Relaxed structures: V4AuSiC2

Films of V4AuSiC2 with (11-20) faces were cut to different thicknesses. Each has the bulk's composition, and bare surfaces. Indices refer to the conventional cell of the ordered crystal (P-6m2). The in-plane lattice was held at the bulk's, and all atoms relaxed.

V4AuSiC2 (P-6m2), relaxed in PBEsol:
{"group": "P-6m2", "cell": {"a": 2.919, "c": 12.581}, "sites": [["Au", "1e", "2/3", "1/3", 0], ["C", "2h", "1/3", "2/3", 0.2605], ["Si", "1b", 0, 0, 0.5], ["V", "2g", 0, 0, 0.1773], ["V", "2i", "2/3", "1/3", 0.3482]]}

The (11-20) surface of V4AuSiC2 (P-6m2), 4.4 Å film, relaxed in r2SCAN:
24
Lattice="12.5791 0 0 0 5.1038 0 0 0 15.919" pbc="T T F"
Au 0 2.293 6.189
C 3.205 4.283 6.497
C 9.374 4.283 6.497
Si 6.29 1.041 6.728
V 1.941 0.592 6.787
V 10.638 0.592 6.787
V 4.426 2.778 6.83
V 8.153 2.778 6.83
V 4.274 0.117 7.959
V 8.305 0.117 7.959
C 3.139 1.719 7.959
C 9.44 1.719 7.959
V 2.195 3.44 7.959
V 10.384 3.44 7.959
Si 6.29 3.862 7.959
Au 0 4.448 7.959
V 1.941 0.592 9.132
V 10.638 0.592 9.132
V 4.426 2.778 9.089
V 8.153 2.778 9.089
Si 6.29 1.041 9.191
C 3.205 4.283 9.422
C 9.374 4.283 9.422
Au 0 2.293 9.73

The (11-20) surface of V4AuSiC2 (P-6m2), 4.4 Å film, relaxed in PBEsol:
24
Lattice="12.5806 0 0 0 5.0557 0 0 0 15.919" pbc="T T F"
Au 0 2.328 6.31
C 3.206 4.232 6.504
C 9.374 4.232 6.504
Si 6.29 1.018 6.726
V 1.963 0.605 6.782
V 10.618 0.605 6.782
V 4.417 2.73 6.831
V 8.164 2.73 6.831
V 4.28 0.091 7.959
V 8.301 0.091 7.959
C 3.152 1.691 7.959
C 9.428 1.691 7.959
V 2.172 3.391 7.959
V 10.409 3.391 7.959
Si 6.29 3.768 7.959
Au 0 4.537 7.959
V 1.963 0.605 9.137
V 10.618 0.605 9.137
V 4.417 2.73 9.088
V 8.164 2.73 9.088
Si 6.29 1.018 9.193
C 3.206 4.232 9.415
C 9.374 4.232 9.415
Au 0 2.328 9.609

The (11-20) surface of V4AuSiC2 (P-6m2), 5.8 Å film, relaxed in r2SCAN:
32
Lattice="12.5791 0 0 0 5.1038 0 0 0 17.3785" pbc="T T F"
Si 6.29 1.185 6.439
V 4.282 2.609 6.544
V 8.297 2.609 6.544
C 3.269 4.264 6.469
C 9.31 4.264 6.469
V 2.264 0.751 6.625
V 10.315 0.751 6.625
Au 0 2.399 6.625
Si 6.29 3.331 7.81
Au 0 4.956 7.783
V 4.466 0.011 7.909
V 8.113 0.011 7.909
C 3.327 1.713 7.974
C 9.252 1.713 7.974
V 2.258 3.431 7.975
V 10.321 3.431 7.975
V 2.258 0.879 9.404
V 10.321 0.879 9.404
C 3.327 4.265 9.405
C 9.252 4.265 9.405
V 4.466 2.563 9.469
V 8.113 2.563 9.469
Si 6.29 0.779 9.569
Au 0 2.404 9.595
V 4.282 0.057 10.834
V 8.297 0.057 10.834
V 2.264 3.303 10.753
V 10.315 3.303 10.753
Au 0 4.951 10.753
C 3.269 1.712 10.909
C 9.31 1.712 10.909
Si 6.29 3.737 10.94

The (11-20) surface of V4AuSiC2 (P-6m2), 5.8 Å film, relaxed in PBEsol:
32
Lattice="12.5806 0 0 0 5.0557 0 0 0 17.3785" pbc="T T F"
C 3.258 4.216 6.466
C 9.323 4.216 6.466
V 2.208 0.707 6.647
V 10.373 0.707 6.647
Si 6.29 1.086 6.61
Au 0 2.425 6.62
V 4.324 2.604 6.602
V 8.257 2.604 6.602
Au 0 4.955 7.831
V 4.401 0.009 7.937
V 8.18 0.009 7.937
Si 6.29 3.367 7.861
C 3.284 1.692 7.956
C 9.297 1.692 7.956
V 2.234 3.392 7.972
V 10.347 3.392 7.972
V 2.234 0.865 9.406
V 10.347 0.865 9.406
V 4.401 2.537 9.442
V 8.18 2.537 9.442
C 3.284 4.22 9.422
C 9.297 4.22 9.422
Si 6.29 0.839 9.517
Au 0 2.427 9.547
V 2.208 3.235 10.731
V 10.373 3.235 10.731
V 4.324 0.076 10.776
V 8.257 0.076 10.776
Si 6.29 3.614 10.768
Au 0 4.953 10.759
C 3.258 1.688 10.913
C 9.323 1.688 10.913

The (11-20) surface of V4AuSiC2 (P-6m2), 7.3 Å film, relaxed in r2SCAN:
40
Lattice="12.5791 0 0 0 5.1038 0 0 0 18.838" pbc="T T F"
Au 0 2.481 6.365
C 3.264 4.274 6.421
C 9.315 4.274 6.421
Si 6.29 1.164 6.542
V 4.352 2.694 6.617
V 8.227 2.694 6.617
V 2.076 0.603 6.699
V 10.503 0.603 6.699
V 4.437 0.028 7.901
V 8.142 0.028 7.901
C 3.243 1.696 7.886
C 9.336 1.696 7.886
Si 6.29 3.396 7.888
V 2.225 3.452 7.94
V 10.354 3.452 7.94
Au 0 4.963 8.015
V 2.284 0.837 9.419
V 10.295 0.837 9.419
Si 6.29 0.873 9.419
Au 0 2.416 9.419
V 4.339 2.539 9.419
V 8.24 2.539 9.419
C 3.323 4.267 9.419
C 9.256 4.267 9.419
Au 0 4.963 10.823
V 4.437 0.028 10.937
V 8.142 0.028 10.937
Si 6.29 3.396 10.95
V 2.225 3.452 10.898
V 10.354 3.452 10.898
C 3.243 1.696 10.952
C 9.336 1.696 10.952
V 2.076 0.603 12.139
V 10.503 0.603 12.139
V 4.352 2.694 12.221
V 8.227 2.694 12.221
Si 6.29 1.164 12.296
C 3.264 4.274 12.417
C 9.315 4.274 12.417
Au 0 2.481 12.473

The (11-20) surface of V4AuSiC2 (P-6m2), 7.3 Å film, relaxed in PBEsol:
40
Lattice="12.5806 0 0 0 5.0557 0 0 0 18.838" pbc="T T F"
Au 0 2.493 6.44
C 3.253 4.227 6.454
C 9.328 4.227 6.454
Si 6.29 1.095 6.609
V 4.359 2.654 6.638
V 8.221 2.654 6.638
V 2.08 0.624 6.702
V 10.501 0.624 6.702
V 4.404 0.024 7.927
V 8.177 0.024 7.927
C 3.244 1.68 7.902
C 9.336 1.68 7.902
Si 6.29 3.381 7.903
V 2.208 3.4 7.955
V 10.372 3.4 7.955
Au 0 4.944 8.018
V 2.261 0.835 9.419
V 10.32 0.835 9.419
Si 6.29 0.866 9.419
Au 0 2.421 9.419
V 4.331 2.513 9.419
V 8.25 2.513 9.419
C 3.3 4.22 9.419
C 9.281 4.22 9.419
Au 0 4.944 10.82
V 4.404 0.024 10.911
V 8.177 0.024 10.911
C 3.244 1.68 10.936
C 9.336 1.68 10.936
V 2.208 3.4 10.883
Si 6.29 3.381 10.935
V 10.372 3.4 10.883
V 2.08 0.624 12.136
V 10.501 0.624 12.136
Si 6.29 1.095 12.229
V 4.359 2.654 12.2
V 8.221 2.654 12.2
Au 0 2.493 12.398
C 3.253 4.227 12.384
C 9.328 4.227 12.384
